Relaxed structures: RuVO4

Films of RuVO4 with (010) faces were cut to different thicknesses. Each has the bulk's composition, and bare surfaces. The in-plane lattice was held at the bulk's, and all atoms relaxed.

The (010) surface of RuVO4 (P21/c), 4.8 Å film, relaxed in PBEsol (VASP):
12
Lattice="4.7778 0 0 -0.0392 4.7854 0 0 0 16.8545" pbc="T T F"
O 0.909 0.825 6.548
O 1.683 3.266 6.518
Ru 0.114 2.35 7.34
V 2.02 4.654 7.444
O 3.912 4.058 7.755
O 3.171 1.596 7.863
O 0.782 1.596 8.991
O 1.523 4.058 9.099
V 4.409 4.654 9.41
Ru 2.503 2.35 9.515
O 3.298 0.825 10.306
O 4.072 3.266 10.336

The (010) surface of RuVO4 (P21/c), 7.2 Å film, relaxed in PBEsol (VASP):
18
Lattice="4.7778 0 0 -0.0392 4.7854 0 0 0 19.2387" pbc="T T F"
O 1.725 3.32 6.398
O 0.978 0.887 6.651
Ru 0.079 2.423 7.31
V 2.184 4.66 7.324
O 3.172 1.695 7.903
O 4.019 4.135 7.926
O 1.597 4.091 8.938
O 0.685 1.675 8.963
V 0 0 9.619
Ru 2.369 2.393 9.619
O 3.142 0.695 10.301
O 4.054 3.111 10.276
O 0.72 0.65 11.313
O 1.566 3.09 11.336
V 2.555 0.126 11.915
Ru 4.66 2.362 11.928
O 3.761 3.898 12.587
O 3.014 1.466 12.841

The (010) surface of RuVO4 (P21/c), 9.5 Å film, relaxed in PBEsol (VASP):
24
Lattice="4.7778 0 0 -0.0392 4.7854 0 0 0 21.6228" pbc="T T F"
O 1.786 3.123 6.465
O 1.045 0.749 6.615
Ru 0.156 2.287 7.296
V 2.176 4.505 7.379
O 4.011 3.932 7.804
O 3.302 1.377 8.153
O 1.451 4.186 8.935
O 0.72 1.771 9.004
V 4.445 0.189 9.466
Ru 2.369 2.496 9.667
O 4.02 3.307 10.307
O 2.951 0.791 10.448
O 0.562 0.791 11.175
O 1.631 3.307 11.316
Ru -0.02 2.496 11.956
V 2.056 0.189 12.157
O 3.109 1.771 12.618
O 3.84 4.186 12.688
O 0.913 1.377 13.47
O 1.622 3.932 13.819
V 4.565 4.505 14.244
Ru 2.545 2.287 14.327
O 3.433 0.749 15.008
O 4.175 3.123 15.158
